Relaxed structures: Cd2Zn3S3Se2

Films of Cd2Zn3S3Se2 with (11-20) faces were cut to different thicknesses. Each has the bulk's composition, and bare surfaces. Indices refer to the conventional cell of the ordered crystal (R3m). The in-plane lattice was held at the bulk's, and all atoms relaxed.

Cd2Zn3S3Se2 (R3m), relaxed in LDA (VASP):
{"group": "R3m", "cell": {"a": 3.95, "c": 48.825}, "sites": [["Cd", "3a", 0, 0, 0.0026], ["Cd", "3a", 0, 0, 0.2655], ["S", "3a", 0, 0, 0.0537], ["S", "3a", 0, 0, 0.3164], ["S", "3a", 0, 0, 0.9127], ["Se", "3a", 0, 0, 0.5161], ["Se", "3a", 0, 0, 0.7833], ["Zn", "3a", 0, 0, 0.4666], ["Zn", "3a", 0, 0, 0.7338], ["Zn", "3a", 0, 0, 0.8659]]}

The (11-20) surface of Cd2Zn3S3Se2 (R3m), 3.9 Å film, relaxed in LDA (VASP):
20
Lattice="16.434 -0.0002 0 -0.9492 6.7751 0 0 0 14.9748" pbc="T T F"
S 11.649 2.71 6.247
Se 5.401 1.936 6.297
S 14.688 5.379 6.262
Se 8.88 0.15 6.351
S 2.007 3.626 6.493
Zn 9.641 2.254 7.106
Zn 6.689 0.185 7.215
Zn 3.229 1.89 7.207
Cd -0.338 3.605 7.161
Cd 12.498 4.801 7.163
Cd 0.137 0.217 7.814
Cd 12.972 1.413 7.812
Zn 6.214 3.572 7.76
Zn 2.755 5.277 7.767
Zn 9.166 5.641 7.869
S 2.482 0.239 8.482
Se 8.405 3.538 8.624
S 15.163 1.991 8.713
Se 4.926 5.324 8.678
S 11.174 6.097 8.727

The (11-20) surface of Cd2Zn3S3Se2 (R3m), 5.9 Å film, relaxed in LDA (VASP):
30
Lattice="16.434 -0.0002 0 -0.9492 6.7751 0 0 0 16.9496" pbc="T T F"
S 11.78 2.595 6.262
S 14.755 5.661 6.285
Se 5.44 2.019 6.357
Se 8.03 6.758 6.376
S 2.115 3.761 6.514
Cd -0.288 3.74 6.806
Cd 12.53 4.831 6.8
Zn 6.707 0.138 6.943
Zn 9.696 2.166 6.89
Zn 3.187 1.86 7.029
S 2.43 0.26 8.475
Cd 12.671 1.8 8.475
S 15.167 2.172 8.475
Zn 6.055 3.035 8.475
Se 8.469 3.475 8.475
Zn 2.558 4.914 8.475
Se 4.968 5.256 8.475
Zn 8.884 5.897 8.475
S 11.209 6.115 8.475
Cd 15.353 6.723 8.475
Zn 3.187 1.86 9.921
Zn 6.707 0.138 10.006
Zn 9.696 2.166 10.06
Cd -0.288 3.74 10.144
Cd 12.53 4.831 10.149
S 2.115 3.761 10.435
Se 5.44 2.019 10.592
Se 8.03 6.758 10.574
S 11.78 2.595 10.687
S 14.755 5.661 10.665

The (11-20) surface of Cd2Zn3S3Se2 (R3m), 7.9 Å film, relaxed in LDA (VASP):
40
Lattice="16.434 -0.0002 0 -0.9492 6.7751 0 0 0 18.9245" pbc="T T F"
S 11.76 2.648 6.172
S 14.777 5.589 6.203
Se 5.436 1.998 6.328
Se 8.956 0.028 6.374
S 2.136 3.744 6.563
Zn 9.721 2.186 6.923
Cd -0.258 3.735 6.915
Cd 12.568 4.823 6.878
Zn 6.713 0.178 7.062
Zn 3.237 1.881 7.162
Cd 12.722 1.78 8.285
Zn 6.104 3.123 8.336
Cd 15.439 6.749 8.282
Zn 2.568 4.955 8.444
Zn 8.951 5.875 8.366
S 15.197 2.148 8.521
Se 8.508 3.484 8.496
S 11.248 6.121 8.506
S 2.464 0.287 8.558
Se 4.977 5.289 8.562
Se 8.982 0.096 10.428
Se 5.452 1.901 10.363
S 11.723 2.734 10.419
S 1.989 3.674 10.367
S 14.722 5.535 10.403
Zn 3.043 1.567 10.481
Zn 9.426 2.487 10.558
Cd 15.913 3.362 10.642
Cd 12.247 5.167 10.639
Zn 5.629 6.511 10.588
Zn 2.762 5.268 11.762
Zn 6.239 3.565 11.862
Cd 0.217 0.347 12.009
Cd 13.042 1.436 12.046
Zn 9.246 5.573 12.002
S 2.611 0.357 12.362
Se 8.481 3.416 12.551
Se 4.961 5.386 12.597
S 15.252 2.201 12.721
S 11.285 6.035 12.752
